Computed properties of Hf3Zr3Al6C10 (P3m1)

The starting structure is that of Zr3Al3C5 (P6_3/mmc), with half of the Zr replaced by Hf in one ordered arrangement.

Method
VASP relaxed the cell in r2SCAN, with PBE PAW potentials (C, Al, Zr_sv, Hf_pv), a 520 eV cutoff, Gaussian smearing of 0.1 eV. A copy was also relaxed with PBE (VASP).

Computing times, on virtual CPUs of a shared server
Method | k-points | One run
r2SCAN (VASP) | 10×10×1 | not given
r2SCAN (GPAW) | 10×10×1 | 5.4 min on 8 CPUs
PBE (VASP) | 10×10×1 | not given
One run is the wall time to compute the 22-atom cell from scratch, at fixed geometry with those k-points, plus any analysis of its bands, orbitals and charges, which differs between methods.

The density of states is a broadened average over interpolated bands, and can be 20% or more from the value at the Fermi level itself. The formation energy's elemental references include diamond-cubic C.

Properties
Formation energy (eV/atom): r2SCAN gives −0.777, PBE gives −0.634
Volume per atom (Å³): r2SCAN gives 12.00, PBE gives 12.13
Density of states within 0.4 eV of E_F (states/eV per atom): r2SCAN gives 0.08, PBE gives 0.09

It has no band gap in r2SCAN, and the states at the Fermi level are mainly Zr d and Hf d.

Stability
At 0 K, the machine-learned potential PET-OMAD-S finds no imaginary vibration at the zone centre.

Structure
The crystal is trigonal (P3m1). Its primitive cell in extended XYZ format, in Å:
22
Lattice="0 -2.8846 1.6655 0 2.8846 1.6655 -27.4821 0 0" pbc="T T T"
C -12.405 -0.962 1.665
C -1.315 -0.962 1.665
C -23.349 0.962 1.665
C -4.163 0.962 1.665
C -6.865 -0.962 1.665
C -15.093 0 0
C -26.099 0 0
C -17.946 0.962 1.665
C -20.629 0 0
C -9.56 0.962 1.665
Al -20.59 0.962 1.665
Al -8.873 -0.962 1.665
Al -18.617 0 0
Al -22.631 0 0
Al -4.859 -0.962 1.665
Al -6.873 0.962 1.665
Zr -11.14 0 0
Zr -16.354 -0.962 1.665
Zr -2.593 0 0
Hf -13.748 0.962 1.665
Hf -27.465 0.962 1.665
Hf -24.877 -0.962 1.665